Crystal record: Ir2CoNiSi2 (P3m1)

The starting structure is that of Ni2Si (P6_3/mmc), with 1/2 of the Ni replaced by Ir and 1/4 of the Ni replaced by Co in one ordered arrangement.

Method
The geometry is from r2SCAN (our DFT code, 500 eV cutoff) under symmetry constraints. Single-point runs followed with the hybrid HSE06 (our DFT code). Values from PBEsol (our DFT code) follow a separate relaxation.

Computing times, on virtual CPUs of a shared AMD EPYC server
Method | k-points | One run
r2SCAN (our DFT code) | 9×9×3 | 78 s on 1 CPU
r2SCAN (GPAW) | 9×9×3 | not given
PBEsol (our DFT code) | 9×9×3 | 40 s on 1 CPU
r2SCAN (our DFT code, second run) | 9×9×3 | 49 s on 1 CPU
r2SCAN-L (VASP) | 9×9×3 | not given
HSE06 (our DFT code) | 9×9×3 | 99 s on 8 CPUs
HISS (our DFT code) | 9×9×3 | 81 s on 8 CPUs
PBEsol+DMFT (w2dynamics) | 10×10×4 | not given
One run is the wall time to compute the 12-atom cell from scratch, at fixed geometry with those k-points, plus any analysis of its bands, orbitals and charges, which differs between methods. DMFT's k-points and times are for primitive cells, which can have fewer atoms, and one run covers its bands and all the iterations of its loop.

A machine-learned potential finds that this structure, once disturbed, distorts and gains at least 87 meV per atom. The properties listed below are for a state with no moment on Co or Ni. HSE06 tends to make a metal's bands too wide and its moments too large, so a GGA is often nearer to measurement. The density of states is a broadened average over interpolated bands, and can be 20% or more from the value at the Fermi level itself.

Structure
The crystal is trigonal, P3m1 (No. 156), with a = 3.988 Å, c = 10.530 Å. Its sites are Si 1c (2/3, 1/3, 0.1395), 1b (1/3, 2/3, 0.3506), 1c (2/3, 1/3, 0.6540), 1b (1/3, 2/3, 0.8965); Co 1a (0, 0, 0.2482), 1c (2/3, 1/3, 0.8747); Ni 1b (1/3, 2/3, 0.1315), 1a (0, 0, 0.4880); Ir 1c (2/3, 1/3, 0.3844), 1a (0, 0, 0.0038), 1b (1/3, 2/3, 0.5867), 1a (0, 0, 0.7421).

Properties
Formation energy (eV/atom): r2SCAN gives −0.376, PBEsol gives −0.470
Volume per atom (Å³): r2SCAN gives 12.08, PBEsol gives 12.00
Density of states within 0.4 eV of E_F (states/eV per atom): r2SCAN gives 0.53, HSE06 gives 0.38, PBEsol gives 0.55

It has no band gap in r2SCAN, and the states at the Fermi level are mainly Co d, Ir d and Ni d. It has none in HSE06 or HISS either. Dynamical mean-field theory (PBEsol+DMFT in w2dynamics; U = 7.3 eV and J = 0.88 eV on Co d; U = 8.5 eV and J = 0.93 eV on Ni d) describes the paramagnet at 600 K. Such results depend on U and J. The paramagnet is a Fermi liquid. It has a mass enhancement of 1.3 and no large unscreened d moment.

Stability
At 0 K, the machine-learned potential PET-OMat-S finds it unstable, with imaginary vibration in a supercell of 48 atoms (down to 76i cm⁻¹).